Crystal record: ScZr8 (I4/mmm)

The starting structure is a calculated one from the Alexandria database (agm003267268).

Our DFT code relaxed the cell in r2SCAN, with our DFT code's soft PAW datasets, plane waves to 500 eV, Gaussian smearing of 0.1 eV. That geometry also served for the hybrid HSE06 (our DFT code). A copy was also relaxed with PBEsol (our DFT code) and the machine-learned potential MACE-MPA-0.

Computing times, on virtual CPUs of a shared Intel Xeon server
Method | k-points | One run
r2SCAN (our DFT code) | 7×7×7 | 2.1 min on 1 CPU
r2SCAN (VASP) | 7×7×7 | not given
PBEsol (our DFT code) | 7×7×7 | 71 s on 1 CPU
MVS (VASP) | 7×7×7 | not given
r2SCAN+SOC (our DFT code) | 7×7×7 | 3.2 min on 2 CPUs
HSE06 (our DFT code) | 7×7×7 | 92 s on 12 CPUs
MACE-MPA-0 | n/a | under 1 s on 1 CPU
One run is the wall time to compute the 9-atom cell from scratch, at fixed geometry with those k-points, plus any analysis of its bands, orbitals and charges, which differs between methods.

HSE06 tends to make a metal's bands too wide and its moments too large, so a GGA is often nearer to measurement. The density of states is a broadened average over interpolated bands, and can be 20% or more from the value at the Fermi level itself.

The crystal is tetragonal (I4/mmm). Its primitive cell in extended XYZ format, in Å:
9
Lattice="-4.842 4.842 2.2447 4.842 -4.842 2.2447 4.842 4.842 -2.2447" pbc="T T T"
Sc 0 0 0
Zr 3.223 3.223 0
Zr 1.619 1.619 2.245
Zr 1.619 -1.619 2.245
Zr -1.619 1.619 2.245
Zr 3.235 0 0
Zr 6.449 0 0
Zr 0 3.235 0
Zr 0 6.449 0

Property | r2SCAN | HSE06 | PBEsol | MACE-MPA-0
Formation energy (eV/atom) | 0.051 | n/a | 0.028 | 0.033
Volume per atom (Å³) | 23.39 | n/a | 22.26 | 23.26
Bulk modulus (GPa) | n/a | n/a | 90 | 78
Density of states at E_F (states/eV per atom) | 1.48 | 1.21 | 1.48 | n/a
Shear modulus (GPa) | n/a | n/a | 27 | 25
Debye temperature from elasticity (K) | n/a | n/a | 246 | 235
Highest phonon at Γ (cm⁻¹) | n/a | n/a | 197 | 135

It has no band gap in r2SCAN, and the states at the Fermi level are mainly Zr d. It has none in HSE06 either.

At 0 K, PBEsol finds no imaginary vibration at the zone centre. In r2SCAN it is unstable against its elements.